Monoclinic SrCaMgSe3 from first principles

This crystal was built from Ca2MgSe3 (Immm) by replacing 50% of the Ca by Sr in an ordered pattern.

How was it computed?
r2SCAN: meta-GGA DFT (our DFT code), gave the structure
HSE06: hybrid DFT (VASP), at the r2SCAN geometry
PBEsol: plane-wave DFT (our DFT code), relaxed for itself

Computing times, on virtual CPUs of a shared AMD EPYC server
Method | k-points | One run
r2SCAN (our DFT code) | 4×4×4 | 83 s on 1 CPU
PBEsol (our DFT code) | 4×4×4 | 51 s on 1 CPU
r2SCAN+D3(BJ)-ATM (our DFT code) | 4×4×4 | 43 s on 1 CPU
HSE06 (VASP) | 2×2×2 | not given
RS-DDH (our DFT code) | 2×2×2 | 54 s on 1 CPU
One run is the wall time to compute the 12-atom cell from scratch, at fixed geometry with those k-points, plus any analysis of its bands, orbitals and charges, which differs between methods. One run of RS-DDH (our DFT code) leaves out the run for its permittivity.

Where are the atoms?
{"space_group": "C2/c (No. 15)", "abc_angstrom": [7.287, 12.506, 7.279], "angles": [90, 110.44, 90], "sites": [["Mg", "4e", 0, 0.7488, 0.25], ["Sr", "4e", 0, 0.0791, 0.25], ["Ca", "4e", 0, 0.4152, 0.25], ["Se", "4d", 0.25, 0.75, 0], ["Se", "8f", 0.262, 0.0985, 0.0008]]}

Sr has 6 Se at 2.98 to 3.08 Å; Ca has 6 Se at 2.93 to 3.06 Å; Mg has 6 Se at 2.76 to 2.99 Å.

What is known of its stability?
At 0 K, r2SCAN finds it unstable, with imaginary vibration at the zone centre (down to 69i cm⁻¹).

What does the calculation predict?
Property | Method and value
Band gap (eV) | r2SCAN gives 2.78, HSE06 gives 3.17, PBEsol gives 2.15
Formation energy (eV/atom) | r2SCAN gives −1.992, PBEsol gives −1.744
Volume per atom (Å³) | r2SCAN gives 25.90, PBEsol gives 25.15
Bulk modulus (GPa) | PBEsol gives 52
Harmonic-mean hole mass (m_e) | r2SCAN gives 0.45, PBEsol gives 0.39
Long-wavelength refractive index | r2SCAN gives 2.29, PBEsol gives 2.46

In r2SCAN the gap is indirect; the valence edge is mainly Se p; the conduction edge is mainly Sr d and Ca d.